Relaxed structures from a DFT study of interstitial Ru in HfO2 (P42/nmc)

They can include metastable forms and reference structures, such as a clean host or a free molecule. Learned potentials proposed many of the starting structures, and made any amorphous part.

A periodic cell (Hf20O40Ru, charge +1, net moment 1 μB), relaxed in HSE06:
61
Lattice="3.5764 7.1528 -5.2019 3.5764 7.1528 5.2019 7.1528 -3.5764 -5.2019" pbc="T T T"
O 9.833 2.769 -8.132
O 8.076 4.566 -7.563
Hf 9.913 4.438 -6.587
Hf 6.306 4.447 -6.521
O 10.013 2.671 -5.572
O 6.318 6.244 -5.559
O 13.349 9.802 -5.545
O 6.191 2.675 -5.408
O 9.807 6.19 -5.441
O 8.089 4.32 -5.056
O 4.47 4.491 -5.095
O 8.073 0.982 -5.047
O 11.48 8.051 -4.949
O 8.069 8.027 -4.644
Hf 8.014 -0.791 -4.032
Hf 8.123 6.052 -4.031
Hf 4.41 6.191 -3.999
Hf 11.675 9.845 -4.003
Hf 4.465 2.79 -3.94
Hf 11.595 6.305 -3.855
Hf 8.217 9.92 -3.869
Hf 7.982 2.652 -3.845
Ru 6.338 8.025 -3.366
O 6.275 5.975 -3.06
O 6.264 10.085 -3.075
O 9.835 2.536 -2.97
O 2.698 2.558 -2.908
O 6.352 -0.955 -2.838
O 6.199 2.672 -2.824
O 9.751 6.352 -2.806
O 9.978 9.861 -2.825
O 4.411 4.449 -2.46
O 7.999 0.925 -2.389
O 8.085 4.38 -2.399
O 11.688 8.003 -2.41
O 8.14 11.619 -2.439
O 4.646 7.986 -2.263
O 4.503 0.72 -2.132
O 8.033 8.406 -2.023
Hf 6.309 11.654 -1.463
Hf 2.611 0.863 -1.423
Hf 6.225 4.446 -1.381
Hf 9.918 8.107 -1.356
Hf 6.308 0.863 -1.251
Hf 2.703 4.432 -1.305
Hf 9.797 4.56 -1.234
Hf 6.295 8.09 -0.876
O 2.544 2.637 -0.384
O 6.213 6.167 -0.299
O 6.24 2.7 -0.245
O 9.805 6.375 -0.224
O 6.186 9.991 -0.231
O 4.449 4.411 0.141
O 8.087 4.502 0.228
O 0.723 0.885 0.276
O 4.505 8.076 0.336
O 7.882 8.058 0.52
Hf 4.441 6.201 1.212
Hf 8.087 6.234 1.424
O 6.215 6.32 2.274
O 4.356 8.072 2.864

A periodic cell (Hf20O40Ru), relaxed in HSE06:
61
Lattice="3.5764 7.1528 -5.2019 3.5764 7.1528 5.2019 7.1528 -3.5764 -5.2019" pbc="T T T"
O 9.811 2.897 -8.224
O 8.077 4.701 -7.515
Hf 9.936 4.422 -6.601
Hf 6.35 4.391 -6.477
O 10.111 2.625 -5.704
O 6.373 6.233 -5.602
O 13.228 9.797 -5.646
O 9.808 6.151 -5.407
O 6.243 2.672 -5.299
O 8.152 4.236 -5.054
O 4.481 4.54 -5.141
O 8.121 0.924 -4.988
O 11.364 8.037 -4.84
O 8.208 7.992 -4.514
Hf 11.689 9.88 -4.086
Hf 8.075 -0.944 -4.025
Hf 4.417 2.853 -3.97
Hf 8.122 6.002 -4.046
Hf 4.446 6.287 -4.016
Hf 7.912 2.587 -3.772
Hf 11.558 6.276 -3.844
Hf 8.297 9.882 -3.773
Hf 4.57 -0.855 -3.715
Ru 6.415 7.936 -3.333
O 9.85 2.449 -3.095
O 6.263 5.888 -3.115
O 6.294 10.043 -3.061
O 2.693 2.513 -2.901
O 6.409 -0.905 -2.796
O 6.101 2.632 -2.771
O 10.107 9.9 -2.764
O 9.679 6.359 -2.729
O 4.344 4.467 -2.496
O 8.226 11.651 -2.471
O 8.042 4.304 -2.409
O 11.713 7.934 -2.359
O 4.649 8.017 -2.36
O 8.01 0.982 -2.288
O 4.485 0.648 -2.046
O 8.156 8.709 -1.878
Hf 2.538 0.806 -1.496
Hf 6.378 11.679 -1.531
Hf 6.159 4.438 -1.397
Hf 2.698 4.329 -1.261
Hf 9.968 8.119 -1.301
Hf 6.3 0.85 -1.185
Hf 9.724 4.637 -1.242
Hf 6.33 8.149 -0.903
O 2.525 2.531 -0.374
O 6.104 6.198 -0.435
O 6.267 2.72 -0.213
O 9.763 6.418 -0.161
O 6.148 10.061 -0.212
O 0.571 0.87 0.131
O 4.442 4.33 0.135
O 8.044 4.58 0.228
O 4.495 8.094 0.259
O 7.839 8.092 0.553
Hf 4.45 6.187 1.105
O 6.195 6.434 2.16
O 4.268 8.09 2.787

A periodic cell (Hf20O40Ru, charge -1, net moment 1 μB), relaxed in HSE06:
61
Lattice="3.5764 7.1528 -5.2019 3.5764 7.1528 5.2019 7.1528 -3.5764 -5.2019" pbc="T T T"
O 9.812 2.961 -8.25
O 8.064 4.714 -7.528
Hf 9.94 4.426 -6.615
Hf 6.363 4.34 -6.461
O 10.127 2.626 -5.731
O 6.382 6.2 -5.653
O 13.224 9.835 -5.63
O 9.817 6.134 -5.397
O 6.235 2.641 -5.274
O 4.47 4.522 -5.166
O 8.159 4.194 -5.065
O 8.126 0.898 -4.936
O 11.346 8.056 -4.767
O 8.295 7.978 -4.537
Hf 11.673 9.932 -4.086
Hf 8.143 -1.01 -3.983
Hf 4.385 2.849 -3.972
Hf 8.128 5.965 -4.037
Hf 4.462 6.272 -4.033
Hf 11.56 6.27 -3.847
Hf 8.241 9.872 -3.767
Hf 4.599 -0.819 -3.703
Hf 7.891 2.563 -3.728
Ru 6.492 7.802 -3.387
O 6.233 5.644 -3.187
O 9.857 2.452 -3.115
O 6.273 10.238 -3.009
O 2.675 2.471 -2.895
O 6.438 -0.884 -2.784
O 6.053 2.647 -2.759
O 9.675 6.361 -2.709
O 10.106 9.876 -2.749
O 4.258 4.457 -2.503
O 8.278 11.694 -2.483
O 8.068 4.279 -2.395
O 4.652 8.064 -2.401
O 11.712 7.898 -2.301
O 7.985 1.09 -2.181
O 4.484 0.644 -2.044
O 8.14 8.745 -1.903
Hf 2.517 0.79 -1.5
Hf 6.404 11.709 -1.532
Hf 6.126 4.442 -1.42
Hf 9.952 8.105 -1.291
Hf 2.686 4.319 -1.211
Hf 9.722 4.652 -1.229
Hf 6.267 0.865 -1.115
Hf 6.316 8.166 -0.964
O 6.054 6.221 -0.503
O 2.609 2.51 -0.331
O 6.275 2.743 -0.198
O 6.127 10.075 -0.204
O 9.772 6.412 -0.139
O 0.632 0.866 0.079
O 4.448 4.34 0.133
O 8.021 4.624 0.224
O 4.486 8.103 0.229
O 7.837 8.093 0.512
Hf 4.46 6.2 1.088
O 6.207 6.511 2.096
O 4.247 8.082 2.766

A periodic cell (Hf20O40Ru, charge -2), relaxed in HSE06:
61
Lattice="3.5764 7.1528 -5.2019 3.5764 7.1528 5.2019 7.1528 -3.5764 -5.2019" pbc="T T T"
O 10.235 4.471 -9.457
O 9.525 2.469 -7.932
O 8.01 4.49 -7.816
Hf 6.313 4.325 -6.551
Hf 9.693 4.338 -6.643
Hf 9.939 7.889 -6.257
O 7.086 6.111 -5.996
O 6.046 2.587 -5.514
O 10.126 2.676 -5.541
O 13.205 9.789 -5.49
O 9.943 5.95 -5.315
O 4.613 4.714 -5.201
O 8.086 4.095 -5.132
O 8.397 0.836 -4.713
O 8.496 7.977 -4.727
O 11.365 8.019 -4.639
Ru 6.244 7.749 -4.409
Hf 8.128 5.931 -4.105
Hf 11.539 10.034 -4.123
Hf 8.08 -1.186 -3.894
Hf 4.466 2.752 -3.944
Hf 4.175 6.267 -3.857
Hf 4.722 -0.836 -3.809
Hf 7.937 9.752 -3.826
Hf 8.165 2.537 -3.717
Hf 11.52 6.274 -3.641
O 6.219 5.958 -3.35
O 6.27 2.948 -3.067
O 10.049 2.672 -2.905
O 9.9 9.741 -2.869
O 2.709 2.651 -2.807
O 9.64 6.289 -2.729
O 6.147 10.093 -2.683
O 6.378 -0.779 -2.595
O 8.218 11.602 -2.564
O 8.122 4.402 -2.453
O 4.345 4.485 -2.5
O 4.683 1.049 -2.369
O 7.848 8.221 -2.253
O 8.067 1.246 -2.062
O 4.417 7.989 -2.138
O 11.543 7.688 -2.019
Hf 2.751 0.777 -1.656
Hf 6.215 4.448 -1.527
Hf 9.655 8.054 -1.406
Hf 6.473 11.729 -1.443
Hf 2.644 4.364 -1.23
Hf 9.71 4.608 -1.142
Hf 6.152 8.264 -1.091
O 5.905 6.27 -0.682
O 6.415 2.735 -0.407
O 2.73 2.414 -0.183
O 6.361 10.102 -0.155
O 9.859 6.479 -0.129
O 4.461 4.267 0.094
O 7.832 4.739 0.053
O 7.832 8.009 0.305
O 4.81 8.116 0.584
Hf 4.578 6.109 1.02
O 6.312 6.421 2.056
O 4.359 8.285 3.22

A periodic cell (Hf20O40Ru, charge +6, net moment 2 μB), relaxed in DD-RSH-CAM:
61
Lattice="3.5764 7.1528 -5.2019 3.5764 7.1528 5.2019 7.1528 -3.5764 -5.2019" pbc="T T T"
O 9.804 2.606 -7.9
O 8.08 4.485 -7.572
Hf 6.266 4.435 -6.498
Hf 9.879 4.503 -6.537
O 5.861 6.503 -5.495
O 6.25 2.64 -5.366
O 9.827 2.743 -5.392
O 9.787 6.305 -5.362
O 13.475 9.808 -5.337
O 8.096 0.999 -5.056
O 4.468 4.322 -5.013
O 7.922 4.559 -5.013
O 11.648 8.08 -5.034
O 7.671 8.034 -4.801
Ru 5.912 8.014 -4.13
Hf 7.819 -0.627 -3.954
Hf 8.056 2.79 -3.971
Hf 11.695 6.277 -3.979
Hf 4.623 2.56 -3.873
Hf 4.272 5.906 -3.861
Hf 8.284 6.186 -3.81
Hf 11.663 9.778 -3.841
Hf 8.247 9.909 -3.773
O 6.289 6.489 -3.085
O 6.26 9.554 -3.121
O 2.741 2.621 -2.933
O 6.231 -0.925 -2.768
O 9.748 2.705 -2.767
O 9.951 6.202 -2.761
O 6.387 2.644 -2.732
O 9.937 9.89 -2.698
O 8.138 0.744 -2.436
O 4.601 0.911 -2.353
O 4.53 4.454 -2.381
O 7.984 4.615 -2.387
O 4.623 7.989 -2.432
O 11.651 7.99 -2.428
O 8.001 11.525 -2.399
O 8.141 8.044 -2.313
Hf 2.705 0.857 -1.747
Hf 6.41 0.847 -1.362
Hf 9.79 4.454 -1.372
Hf 2.663 4.5 -1.266
Hf 9.91 8.038 -1.323
Hf 6.248 4.278 -1.191
Hf 6.278 11.678 -1.24
Hf 6.342 7.976 -1.118
O 6.178 9.836 -0.374
O 2.243 2.362 -0.334
O 6.191 6.111 -0.288
O 9.82 6.267 -0.181
O 6.127 2.533 -0.099
O 8.02 4.344 0.186
O 4.289 4.354 0.21
O 4.489 8.035 0.168
O 7.931 7.966 0.313
O 0.62 0.862 0.483
Hf 8.038 6.104 1.276
Hf 4.369 6.257 1.258
O 6.247 6.202 2.312
O 4.409 7.95 2.729

A periodic cell (Hf20O40Ru, charge +5, net moment 3 μB), relaxed in DD-RSH-CAM:
61
Lattice="3.5764 7.1528 -5.2019 3.5764 7.1528 5.2019 7.1528 -3.5764 -5.2019" pbc="T T T"
O 9.719 2.591 -7.828
O 8.019 4.494 -7.55
Hf 6.261 4.421 -6.442
Hf 9.778 4.484 -6.448
O 6.295 6.56 -5.837
O 6.27 2.594 -5.332
O 9.775 2.695 -5.34
O 9.818 6.254 -5.31
O 13.439 9.843 -5.242
O 8.142 0.806 -4.95
O 4.594 4.506 -4.951
O 11.602 8.124 -4.993
O 7.913 4.491 -4.929
O 8.126 8.031 -4.738
Ru 6.241 8.009 -4.638
Hf 11.608 6.34 -4.027
Hf 8.034 2.643 -3.942
Hf 4.649 2.654 -3.914
Hf 11.606 9.825 -3.8
Hf 7.791 -0.839 -3.742
Hf 4.222 6.11 -3.718
Hf 8.284 6.143 -3.735
Hf 8.254 9.922 -3.718
O 6.242 6.619 -3.283
O 6.243 9.399 -3.277
O 2.71 2.677 -3.131
O 6.125 -0.908 -2.69
O 9.678 2.623 -2.713
O 6.378 2.678 -2.707
O 9.961 6.194 -2.696
O 9.915 9.862 -2.623
O 4.62 0.99 -2.405
O 11.623 7.961 -2.372
O 8.069 0.685 -2.335
O 4.494 4.485 -2.349
O 7.986 4.637 -2.311
O 4.358 8.011 -2.251
O 7.988 11.531 -2.339
Hf 2.659 0.863 -2.173
O 8.127 7.995 -2.239
Hf 6.303 0.872 -1.262
Hf 9.763 4.45 -1.261
Hf 6.238 8.016 -1.264
Hf 9.886 7.972 -1.27
Hf 6.237 4.312 -1.202
Hf 2.649 4.454 -1.246
Hf 6.246 11.742 -1.207
O 2.606 2.308 -0.637
O 6.167 6.153 -0.489
O 6.164 9.888 -0.498
O 9.809 6.227 -0.099
O 6.182 2.635 -0.042
O 8.01 4.38 0.228
O 4.265 4.354 0.26
O 4.525 8.031 0.315
O 7.87 8.015 0.321
O 0.778 0.85 0.462
Hf 8.055 6.154 1.226
Hf 4.27 6.228 1.264
O 6.199 6.194 2.073
O 4.29 7.839 2.819

A periodic cell (Hf20O40Ru, charge +4), relaxed in DD-RSH-CAM:
61
Lattice="3.5764 7.1528 -5.2019 3.5764 7.1528 5.2019 7.1528 -3.5764 -5.2019" pbc="T T T"
O 9.794 2.687 -7.987
O 8.027 4.502 -7.578
Hf 6.258 4.47 -6.468
Hf 9.832 4.47 -6.544
O 6.23 2.663 -5.437
O 9.871 2.699 -5.437
O 9.805 6.271 -5.433
O 6.281 6.369 -5.375
O 13.484 9.856 -5.408
O 8.052 0.932 -5.025
O 4.503 4.44 -4.993
O 8.052 4.428 -5.028
O 11.622 8.094 -4.997
O 7.973 8.054 -4.894
Hf 7.893 -0.759 -3.93
Hf 4.536 2.641 -3.91
Hf 8.05 2.68 -3.938
Hf 4.333 6.104 -3.879
Hf 8.208 6.119 -3.932
Hf 11.667 6.322 -3.903
Ru 6.263 8.044 -3.907
Hf 11.621 9.836 -3.875
Hf 8.186 9.991 -3.884
O 6.271 6.333 -2.923
O 6.252 9.749 -2.914
O 6.229 -0.928 -2.819
O 2.714 2.655 -2.831
O 6.307 2.687 -2.816
O 9.792 2.677 -2.814
O 9.87 6.29 -2.819
O 9.875 9.828 -2.786
O 8.068 0.821 -2.403
O 4.525 0.899 -2.392
O 4.482 4.504 -2.38
O 8.031 4.54 -2.403
O 4.586 8.028 -2.449
O 11.647 8.013 -2.374
O 7.935 8.055 -2.442
O 8.037 11.587 -2.379
Hf 2.683 0.893 -1.523
Hf 6.311 0.885 -1.337
Hf 6.252 4.421 -1.272
Hf 2.686 4.468 -1.264
Hf 9.786 4.481 -1.34
Hf 9.838 8.044 -1.346
Hf 6.269 11.678 -1.271
Hf 6.26 8.05 -1.089
O 2.676 2.568 -0.166
O 6.19 2.664 -0.209
O 6.267 6.209 -0.223
O 9.87 6.246 -0.229
O 6.253 9.889 -0.219
O 8.051 4.425 0.204
O 4.445 4.503 0.21
O 8.022 8.019 0.22
O 4.497 8.078 0.218
O 0.981 0.884 0.301
Hf 8.005 6.197 1.298
Hf 4.41 6.303 1.288
O 6.229 6.286 2.368
O 4.421 8.04 2.809

A periodic cell (Hf20O40Ru, charge +3, net moment 1 μB), relaxed in DD-RSH-CAM:
61
Lattice="3.5764 7.1528 -5.2019 3.5764 7.1528 5.2019 7.1528 -3.5764 -5.2019" pbc="T T T"
O 9.843 2.74 -8.078
O 8.034 4.459 -7.629
Hf 9.855 4.455 -6.567
Hf 6.255 4.442 -6.528
O 6.209 2.662 -5.475
O 9.891 2.699 -5.475
O 6.285 6.201 -5.546
O 9.779 6.277 -5.475
O 13.537 9.851 -5.486
O 8.01 0.969 -5.09
O 4.468 4.392 -5.059
O 8.091 4.391 -5.093
O 11.602 8.117 -5.04
O 4.716 8.042 -4.693
O 7.811 8.049 -4.691
Hf 7.945 -0.714 -4.018
Hf 8.048 2.68 -3.965
Hf 4.378 6.07 -4.001
Hf 8.152 6.075 -4.021
Hf 8.14 10.023 -4.003
Hf 4.51 2.675 -3.853
Hf 11.643 6.378 -3.878
Hf 11.624 9.833 -3.898
Ru 6.263 8.046 -3.385
O 6.264 6.108 -3.035
O 6.257 9.985 -3.032
O 6.285 -0.965 -2.864
O 2.68 2.612 -2.886
O 6.304 2.71 -2.858
O 9.793 2.654 -2.858
O 9.811 6.33 -2.865
O 9.829 9.776 -2.876
O 8.044 0.878 -2.467
O 8.055 4.485 -2.469
O 4.45 4.452 -2.446
O 11.639 8.058 -2.426
O 8.071 11.641 -2.447
O 4.531 0.925 -2.217
O 4.671 8.016 -2.149
O 7.85 8.076 -2.146
Hf 2.684 0.894 -1.35
Hf 6.349 0.89 -1.36
Hf 6.244 4.439 -1.362
Hf 9.749 4.473 -1.361
Hf 9.817 8.058 -1.363
Hf 6.279 11.654 -1.361
Hf 2.689 4.494 -1.328
Hf 6.261 8.048 -0.8
O 2.671 2.738 -0.341
O 6.14 2.665 -0.283
O 9.896 6.237 -0.272
O 6.321 6.153 -0.209
O 6.203 9.941 -0.206
O 4.481 4.55 0.142
O 8.071 4.397 0.161
O 8.029 8.01 0.414
O 4.492 8.084 0.414
Hf 8.032 6.14 1.321
Hf 4.435 6.266 1.35
O 6.266 6.33 2.314
O 4.414 8.016 2.985

A periodic cell (Hf20O40Ru, charge +2), relaxed in DD-RSH-CAM:
61
Lattice="3.5764 7.1528 -5.2019 3.5764 7.1528 5.2019 7.1528 -3.5764 -5.2019" pbc="T T T"
O 9.853 2.733 -8.082
O 8.036 4.451 -7.615
Hf 9.856 4.46 -6.552
Hf 6.26 4.413 -6.508
O 6.234 2.641 -5.466
O 9.872 2.706 -5.473
O 6.28 6.19 -5.547
O 9.783 6.267 -5.463
O 13.541 9.83 -5.491
O 8.029 0.947 -5.062
O 8.076 4.394 -5.07
O 4.488 4.377 -5.049
O 11.586 8.111 -5.011
O 4.691 8.041 -4.674
O 7.843 8.041 -4.666
Hf 7.984 -0.743 -3.983
Hf 8.048 2.672 -3.951
Hf 4.413 6.082 -4.007
Hf 8.105 6.089 -3.996
Hf 8.103 10.003 -4.011
Hf 11.621 6.373 -3.871
Hf 11.617 9.827 -3.879
Hf 4.487 2.674 -3.821
Ru 6.263 8.045 -3.303
O 6.252 6.017 -3.026
O 6.268 10.073 -3.023
O 6.281 -0.949 -2.853
O 2.651 2.605 -2.878
O 9.805 2.639 -2.864
O 6.296 2.726 -2.862
O 9.804 6.322 -2.856
O 9.815 9.781 -2.872
O 8.027 0.9 -2.431
O 4.425 4.426 -2.427
O 8.073 4.46 -2.439
O 11.63 8.063 -2.407
O 8.099 11.667 -2.428
O 4.525 0.977 -2.174
O 4.642 8.041 -2.101
O 7.875 8.062 -2.091
Hf 6.235 4.444 -1.381
Hf 6.289 11.636 -1.378
Hf 2.683 0.889 -1.307
Hf 6.34 0.892 -1.327
Hf 2.681 4.503 -1.312
Hf 9.755 4.457 -1.331
Hf 9.809 8.039 -1.345
Hf 6.259 8.045 -0.796
O 2.692 2.739 -0.338
O 6.147 2.676 -0.28
O 9.888 6.233 -0.258
O 6.331 6.144 -0.208
O 6.202 9.941 -0.2
O 8.089 4.388 0.185
O 4.472 4.556 0.15
O 8.029 8.008 0.454
O 4.492 8.076 0.45
Hf 8.047 6.126 1.317
Hf 4.457 6.254 1.372
O 6.291 6.357 2.314
O 4.418 7.994 3.02

A periodic cell (Hf20O40Ru, charge +1, net moment 1 μB), relaxed in DD-RSH-CAM:
61
Lattice="3.5764 7.1528 -5.2019 3.5764 7.1528 5.2019 7.1528 -3.5764 -5.2019" pbc="T T T"
O 9.832 2.769 -8.137
O 8.075 4.568 -7.559
Hf 9.913 4.44 -6.588
Hf 6.305 4.448 -6.52
O 10.015 2.673 -5.576
O 6.316 6.244 -5.565
O 13.35 9.8 -5.547
O 6.193 2.675 -5.413
O 9.805 6.19 -5.443
O 4.469 4.49 -5.089
O 8.071 0.984 -5.041
O 8.088 4.324 -5.048
O 11.477 8.05 -4.944
O 8.063 8.028 -4.639
Hf 8.012 -0.789 -4.033
Hf 8.124 6.055 -4.03
Hf 4.409 6.186 -3.998
Hf 11.673 9.844 -4.003
Hf 4.467 2.788 -3.941
Hf 11.597 6.305 -3.854
Hf 8.215 9.921 -3.866
Hf 7.984 2.654 -3.844
Ru 6.329 8.026 -3.369
O 6.274 5.974 -3.07
O 6.262 10.086 -3.081
O 9.837 2.533 -2.974
O 2.699 2.559 -2.913
O 6.351 -0.954 -2.842
O 6.201 2.677 -2.829
O 9.754 6.349 -2.811
O 9.977 9.861 -2.829
O 4.41 4.447 -2.457
O 7.999 0.927 -2.386
O 8.087 4.381 -2.394
O 11.687 8.002 -2.405
O 8.14 11.617 -2.437
O 4.645 7.987 -2.257
O 4.505 0.721 -2.131
O 8.034 8.402 -2.018
Hf 6.309 11.652 -1.466
Hf 2.613 0.864 -1.427
Hf 6.225 4.447 -1.385
Hf 9.915 8.107 -1.356
Hf 2.702 4.432 -1.303
Hf 6.309 0.865 -1.249
Hf 9.8 4.558 -1.23
Hf 6.295 8.089 -0.877
O 2.539 2.638 -0.39
O 6.212 6.167 -0.304
O 6.239 2.701 -0.248
O 9.809 6.373 -0.227
O 6.188 9.988 -0.237
O 4.449 4.411 0.145
O 8.092 4.501 0.233
O 0.728 0.883 0.284
O 4.511 8.076 0.34
O 7.876 8.057 0.522
Hf 4.443 6.201 1.21
Hf 8.088 6.234 1.425
O 6.216 6.321 2.27
O 4.357 8.073 2.87

A periodic cell (Hf20O40Ru), relaxed in DD-RSH-CAM:
61
Lattice="3.5764 7.1528 -5.2019 3.5764 7.1528 5.2019 7.1528 -3.5764 -5.2019" pbc="T T T"
O 9.809 2.896 -8.227
O 8.075 4.702 -7.512
Hf 9.934 4.425 -6.602
Hf 6.348 4.393 -6.478
O 10.11 2.629 -5.703
O 6.367 6.235 -5.608
O 13.227 9.795 -5.646
O 9.806 6.154 -5.409
O 6.249 2.673 -5.305
O 4.48 4.539 -5.133
O 8.118 0.925 -4.982
O 8.147 4.245 -5.047
O 11.364 8.035 -4.838
O 8.199 7.994 -4.51
Hf 11.686 9.878 -4.087
Hf 8.072 -0.944 -4.028
Hf 4.421 2.849 -3.97
Hf 8.122 6.006 -4.045
Hf 4.443 6.284 -4.013
Hf 7.917 2.592 -3.773
Hf 11.562 6.275 -3.842
Hf 8.293 9.882 -3.768
Hf 4.569 -0.857 -3.716
Ru 6.405 7.935 -3.333
O 9.854 2.447 -3.095
O 6.262 5.887 -3.122
O 6.291 10.04 -3.063
O 2.695 2.516 -2.906
O 6.407 -0.906 -2.802
O 6.107 2.639 -2.778
O 10.103 9.903 -2.769
O 9.684 6.352 -2.735
O 4.345 4.461 -2.49
O 8.222 11.646 -2.466
O 8.043 4.307 -2.405
O 11.712 7.931 -2.353
O 4.643 8.016 -2.357
O 8.011 0.988 -2.287
O 4.49 0.649 -2.049
O 8.161 8.707 -1.876
Hf 2.545 0.809 -1.501
Hf 6.375 11.678 -1.529
Hf 6.161 4.437 -1.4
Hf 2.698 4.332 -1.259
Hf 9.967 8.118 -1.3
Hf 6.303 0.852 -1.185
Hf 9.73 4.633 -1.24
Hf 6.331 8.148 -0.905
O 2.516 2.534 -0.381
O 6.102 6.197 -0.438
O 6.266 2.719 -0.214
O 9.766 6.416 -0.168
O 6.153 10.056 -0.218
O 0.571 0.868 0.138
O 4.442 4.332 0.14
O 8.051 4.577 0.232
O 4.499 8.094 0.261
O 7.837 8.09 0.552
Hf 4.452 6.189 1.104
O 6.197 6.435 2.158
O 4.274 8.094 2.793

A periodic cell (Hf20O40Ru, charge -1, net moment 1 μB), relaxed in DD-RSH-CAM:
61
Lattice="3.5764 7.1528 -5.2019 3.5764 7.1528 5.2019 7.1528 -3.5764 -5.2019" pbc="T T T"
O 9.811 2.959 -8.251
O 8.061 4.715 -7.525
Hf 9.934 4.429 -6.614
Hf 6.359 4.346 -6.461
O 10.124 2.629 -5.728
O 6.375 6.204 -5.656
O 13.226 9.831 -5.632
O 9.816 6.137 -5.398
O 6.241 2.643 -5.282
O 4.468 4.521 -5.157
O 8.151 4.207 -5.057
O 8.123 0.898 -4.931
O 11.347 8.053 -4.767
O 8.296 7.986 -4.542
Hf 11.675 9.929 -4.088
Hf 8.134 -1.008 -3.983
Hf 4.389 2.845 -3.972
Hf 8.127 5.976 -4.036
Hf 4.462 6.271 -4.028
Hf 11.564 6.268 -3.846
Hf 8.246 9.873 -3.764
Hf 4.595 -0.822 -3.705
Hf 7.898 2.568 -3.731
Ru 6.481 7.806 -3.381
O 6.233 5.642 -3.191
O 9.86 2.447 -3.113
O 6.274 10.225 -3.014
O 2.678 2.474 -2.901
O 6.431 -0.885 -2.791
O 6.061 2.654 -2.767
O 10.107 9.88 -2.754
O 9.679 6.354 -2.716
O 4.261 4.449 -2.495
O 8.273 11.686 -2.478
O 8.072 4.283 -2.393
O 4.637 8.072 -2.391
O 11.711 7.894 -2.294
O 7.986 1.092 -2.183
O 4.488 0.646 -2.048
O 8.145 8.744 -1.903
Hf 2.524 0.794 -1.504
Hf 6.399 11.703 -1.533
Hf 6.131 4.442 -1.425
Hf 9.95 8.104 -1.29
Hf 2.686 4.321 -1.208
Hf 9.728 4.646 -1.228
Hf 6.27 0.867 -1.116
Hf 6.314 8.163 -0.965
O 6.052 6.218 -0.503
O 2.596 2.513 -0.335
O 6.278 2.744 -0.202
O 6.133 10.068 -0.21
O 9.772 6.409 -0.148
O 0.63 0.865 0.088
O 4.449 4.339 0.137
O 8.031 4.619 0.228
O 4.488 8.102 0.233
O 7.835 8.092 0.51
Hf 4.461 6.2 1.088
O 6.207 6.51 2.097
O 4.255 8.086 2.773

A periodic cell (Hf20O40Ru, charge -2), relaxed in DD-RSH-CAM:
61
Lattice="3.5764 7.1528 -5.2019 3.5764 7.1528 5.2019 7.1528 -3.5764 -5.2019" pbc="T T T"
O 10.25 4.472 -9.465
O 9.535 2.475 -7.938
O 8.013 4.484 -7.813
Hf 6.313 4.324 -6.551
Hf 9.695 4.34 -6.639
Hf 9.934 7.892 -6.259
O 7.082 6.105 -5.998
O 6.046 2.586 -5.517
O 10.128 2.675 -5.545
O 13.207 9.79 -5.492
O 9.934 5.955 -5.321
O 4.608 4.707 -5.195
O 8.091 4.098 -5.126
O 8.391 0.841 -4.719
O 8.495 7.98 -4.728
O 11.366 8.015 -4.645
Ru 6.243 7.756 -4.406
Hf 8.126 5.937 -4.11
Hf 11.543 10.026 -4.121
Hf 8.077 -1.179 -3.89
Hf 4.465 2.751 -3.945
Hf 4.181 6.268 -3.86
Hf 4.714 -0.84 -3.811
Hf 7.94 9.754 -3.823
Hf 8.162 2.539 -3.716
Hf 11.52 6.273 -3.641
O 6.223 5.967 -3.349
O 6.268 2.946 -3.065
O 10.044 2.66 -2.91
O 9.9 9.743 -2.873
O 2.708 2.65 -2.809
O 9.641 6.291 -2.734
O 6.151 10.093 -2.689
O 6.368 -0.78 -2.603
O 8.216 11.6 -2.555
O 8.121 4.403 -2.452
O 4.35 4.483 -2.494
O 4.676 1.047 -2.363
O 7.854 8.233 -2.246
O 8.065 1.239 -2.066
O 4.417 8.001 -2.132
O 11.548 7.692 -2.026
Hf 2.749 0.778 -1.65
Hf 6.218 4.444 -1.526
Hf 9.661 8.053 -1.407
Hf 6.468 11.724 -1.441
Hf 2.647 4.365 -1.23
Hf 9.71 4.608 -1.14
Hf 6.155 8.257 -1.089
O 5.909 6.265 -0.675
O 6.418 2.735 -0.408
O 2.731 2.418 -0.182
O 6.365 10.093 -0.161
O 9.846 6.477 -0.134
O 4.459 4.269 0.102
O 7.839 4.729 0.058
O 7.832 8.01 0.311
O 4.805 8.115 0.58
Hf 4.574 6.111 1.022
O 6.308 6.423 2.059
O 4.358 8.286 3.215
